Relaxed structures: NiRu

Films of NiRu were cut with (110) or (101) faces. Each has the bulk's composition, and bare surfaces. Indices refer to the conventional cell of the ordered crystal (P4/mmm). On the cubic axes of the simpler crystal in which Ru and Ni aren't told apart, (110) is of the type {100} and (101) is of the type {111}. The in-plane lattice was held at the bulk's, and all atoms relaxed.

The (110) surface of NiRu (P4/mmm), 10.9 Å film, relaxed in PBEsol (VASP):
12
Lattice="3.6406 0 0 0 3.6168 0 0 0 22.0581" pbc="T T F"
Ru 1.82 0 6.555
Ni 0 1.808 6.603
Ni 0 0 8.315
Ru 1.82 1.808 8.271
Ru 1.82 0 10.126
Ni 0 1.808 10.134
Ni 0 0 11.924
Ru 1.82 1.808 11.932
Ni 0 1.808 13.743
Ru 1.82 0 13.787
Ni 0 0 15.455
Ru 1.82 1.808 15.503

The (110) surface of NiRu (P4/mmm), 10.9 Å film, relaxed in AM05 (SIESTA):
12
Lattice="3.6219 0 0 0 3.6189 0 0 0 22.0581" pbc="T T F"
Ru 1.811 0 6.543
Ni 0 1.809 6.612
Ni 0 0 8.314
Ru 1.811 1.809 8.276
Ru 1.811 0 10.123
Ni 0 1.809 10.137
Ni 0 0 11.921
Ru 1.811 1.809 11.935
Ni 0 1.809 13.744
Ru 1.811 0 13.782
Ni 0 0 15.446
Ru 1.811 1.809 15.515

The (101) surface of NiRu (P4/mmm), 10.5 Å film, relaxed in PBEsol (VASP):
10
Lattice="4.4491 0 0 0 2.5575 0 0 0 21.3733" pbc="T T F"
Ni 2.932 0 6.539
Ru 0.717 1.279 6.544
Ru 3.747 1.279 8.548
Ni 1.515 0 8.618
Ni 0.012 0 10.687
Ru 2.237 1.279 10.687
Ni 2.959 0 12.756
Ru 0.727 1.279 12.825
Ni 1.543 0 14.834
Ru 3.757 1.279 14.83

The (101) surface of NiRu (P4/mmm), 10.5 Å film, relaxed in AM05 (SIESTA):
10
Lattice="4.4347 0 0 0 2.559 0 0 0 21.3733" pbc="T T F"
Ru 0.732 1.279 6.546
Ni 2.938 0 6.559
Ni 1.513 0 8.622
Ru 3.739 1.279 8.556
Ni 0.012 0 10.687
Ru 2.23 1.279 10.687
Ni 2.946 0 12.752
Ru 0.721 1.279 12.817
Ni 1.522 0 14.815
Ru 3.728 1.279 14.827
